Relaxed structures: Sc9ZrIn2

The amount of Hf in Sc9ZrIn2 was varied, by putting it in place of one Sc atom (site 2 of 4) in cells of 24 and 12 atoms. In each cell the atoms and the lattice relaxed.

Hf substituting for Sc (site 2 of 4) in Sc9ZrIn2 (P4/mmm), 5.56% Hf, relaxed in r2SCAN:
{"group": "Fmmm", "cell": {"a": 9.023, "b": 9.052, "c": 27.556}, "sites": [["Hf", "4b", 0, 0, 0.5], ["In", "16m", 0, 0.2483, 0.0818], ["Sc", "4a", 0, 0, 0], ["Sc", "8d", 0.25, 0, 0.25], ["Sc", "8e", 0.25, 0.25, 0], ["Sc", "8i", 0, 0, 0.1657], ["Sc", "8i", 0, 0, 0.3333], ["Sc", "16j", 0.25, 0.25, 0.1666], ["Sc", "16n", 0.2429, 0, 0.4202], ["Zr", "8c", 0, 0.25, 0.25]]}

Hf substituting for Sc (site 2 of 4) in Sc9ZrIn2 (P4/mmm), 5.56% Hf, relaxed in PBEsol:
{"group": "Fmmm", "cell": {"a": 8.904, "b": 8.93, "c": 27.07}, "sites": [["Hf", "4b", 0, 0, 0.5], ["In", "16m", 0, 0.2484, 0.0822], ["Sc", "4a", 0, 0, 0], ["Sc", "8d", 0.25, 0, 0.25], ["Sc", "8e", 0.25, 0.25, 0], ["Sc", "8i", 0, 0, 0.1661], ["Sc", "8i", 0, 0, 0.3331], ["Sc", "16j", 0.25, 0.25, 0.167], ["Sc", "16n", 0.2436, 0, 0.4195], ["Zr", "8c", 0, 0.25, 0.25]]}

Hf substituting for Sc (site 2 of 4) in Sc9ZrIn2 (P4/mmm), 5.56% Hf, relaxed in HSE06:
{"group": "Fmmm", "cell": {"a": 9.043, "b": 9.067, "c": 27.736}, "sites": [["Hf", "4b", 0, 0, 0.5], ["In", "16m", 0, 0.2479, 0.0816], ["Sc", "4a", 0, 0, 0], ["Sc", "8d", 0.25, 0, 0.25], ["Sc", "8e", 0.25, 0.25, 0], ["Sc", "8i", 0, 0, 0.1663], ["Sc", "8i", 0, 0, 0.3326], ["Sc", "16j", 0.25, 0.25, 0.1673], ["Sc", "16n", 0.2421, 0, 0.42], ["Zr", "8c", 0, 0.25, 0.25]]}

Hf substituting for Sc (site 2 of 4) in Sc9ZrIn2 (P4/mmm), 11.1% Hf, relaxed in r2SCAN:
12
Lattice="4.5408 0 0 0 4.4878 0 0 0 13.717" pbc="T T T"
Sc 0 0 0
Zr 2.27 2.244 0
Sc 2.27 0 2.29
Sc 0 2.244 2.315
In 2.27 2.244 4.619
Sc 0 0 4.699
Sc 2.27 0 6.859
Hf 0 2.244 6.859
Sc 0 0 9.018
In 2.27 2.244 9.099
Sc 2.27 0 11.427
Sc 0 2.244 11.402

Hf substituting for Sc (site 2 of 4) in Sc9ZrIn2 (P4/mmm), 11.1% Hf, relaxed in PBEsol:
12
Lattice="4.4715 0 0 0 4.4358 0 0 0 13.4895" pbc="T T T"
Sc 0 0 0
Zr 2.236 2.218 0
Sc 2.236 0 2.239
Sc 0 2.218 2.267
In 2.236 2.218 4.531
Sc 0 0 4.598
Sc 2.236 0 6.745
Hf 0 2.218 6.745
Sc 0 0 8.892
In 2.236 2.218 8.959
Sc 0 2.218 11.222
Sc 2.236 0 11.251

Hf substituting for Sc (site 2 of 4) in Sc9ZrIn2 (P4/mmm), 11.1% Hf, relaxed in HSE06:
12
Lattice="4.5703 0 0 0 4.499 0 0 0 13.7591" pbc="T T T"
Sc 0 0 0
Zr 2.285 2.249 0
Sc 2.285 0 2.279
Sc 0 2.249 2.3
In 2.285 2.249 4.639
Sc 0 0 4.712
Sc 2.285 0 6.88
Hf 0 2.249 6.88
Sc 0 0 9.047
In 2.285 2.249 9.12
Sc 2.285 0 11.48
Sc 0 2.249 11.459
